Relaxed structures: CdZnO2

In CdZnO2, one Cd atom in 9 was replaced by Y, Ag or Bi. All runs used one cell of 36 atoms, in which the atoms and the lattice relaxed.

Y substituting for Cd in CdZnO2 (P3m1), 1 in 9, relaxed in PBEsol (VASP):
{"group": "R3m", "cell": {"a": 10.183, "c": 16.895}, "sites": [["Cd", "3a", 0, 0, 0.5068], ["Cd", "3a", 0, 0, 0.8391], ["Cd", "18c", 0.0013, 0.339, 0.1703], ["O", "3a", 0, 0, 0.2934], ["O", "3a", 0, 0, 0.6363], ["O", "3a", 0, 0, 0.9715], ["O", "9b", 0.1089, 0.2177, 0.4473], ["O", "9b", 0.11, 0.555, 0.4507], ["O", "9b", 0.1104, 0.2208, 0.1164], ["O", "18c", 0.0005, 0.3333, 0.3008], ["Y", "3a", 0, 0, 0.1638], ["Zn", "9b", 0.1073, 0.5537, 0.6655], ["Zn", "9b", 0.1108, 0.5554, 0.9996], ["Zn", "9b", 0.1109, 0.2218, 0.6687]]}

Ag substituting for Cd in CdZnO2 (P3m1), 1 in 9, spin-polarized, relaxed in PBEsol (VASP):
{"group": "R3m", "cell": {"a": 10.07, "c": 17.024}, "sites": [["Ag", "3a", 0, 0, 0.1803], ["Cd", "3a", 0, 0, 0.503], ["Cd", "3a", 0, 0, 0.8335], ["Cd", "18c", 0.0057, 0.3388, 0.8374], ["O", "3a", 0, 0, 0.3081], ["O", "3a", 0, 0, 0.6324], ["O", "3a", 0, 0, 0.9623], ["O", "9b", 0.107, 0.5535, 0.1177], ["O", "9b", 0.1071, 0.2142, 0.1128], ["O", "9b", 0.1092, 0.5546, 0.447], ["O", "18c", 0.0009, 0.3341, 0.9663], ["Zn", "9b", 0.1097, 0.5548, 0.0032], ["Zn", "9b", 0.1097, 0.2194, 0.9995], ["Zn", "9b", 0.1107, 0.5554, 0.3331]]}

Bi substituting for Cd in CdZnO2 (P3m1), 1 in 9, relaxed in PBEsol (VASP):
{"group": "R3m", "cell": {"a": 10.147, "c": 17.114}, "sites": [["Bi", "3a", 0, 0, 0.1682], ["Cd", "3a", 0, 0, 0.5069], ["Cd", "3a", 0, 0, 0.8343], ["Cd", "18c", 0.0004, 0.3363, 0.1714], ["O", "3a", 0, 0, 0.3084], ["O", "3a", 0, 0, 0.6358], ["O", "3a", 0, 0, 0.9654], ["O", "9b", 0.107, 0.5535, 0.4488], ["O", "9b", 0.1098, 0.2196, 0.1118], ["O", "9b", 0.1105, 0.2211, 0.4502], ["O", "18c", 0.0005, 0.3351, 0.9668], ["Zn", "9b", 0.1094, 0.5547, 0.662], ["Zn", "9b", 0.1102, 0.5551, 0.0036], ["Zn", "9b", 0.1111, 0.2222, 0.6681]]}

Bi substituting for Cd in CdZnO2 (P3m1), 1 in 9, relaxed in r2SCAN (VASP):
{"group": "R3m", "cell": {"a": 10.175, "c": 17.161}, "sites": [["Bi", "3a", 0, 0, 0.1682], ["Cd", "3a", 0, 0, 0.5068], ["Cd", "3a", 0, 0, 0.8337], ["Cd", "18c", 0.0007, 0.3361, 0.1712], ["O", "3a", 0, 0, 0.3092], ["O", "3a", 0, 0, 0.636], ["O", "3a", 0, 0, 0.9652], ["O", "9b", 0.1067, 0.5534, 0.4487], ["O", "9b", 0.1092, 0.2184, 0.1114], ["O", "9b", 0.1106, 0.2212, 0.4503], ["O", "18c", 0.0006, 0.3352, 0.9669], ["Zn", "9b", 0.1095, 0.5548, 0.6618], ["Zn", "9b", 0.1103, 0.5552, 0.0041], ["Zn", "9b", 0.111, 0.2221, 0.6683]]}
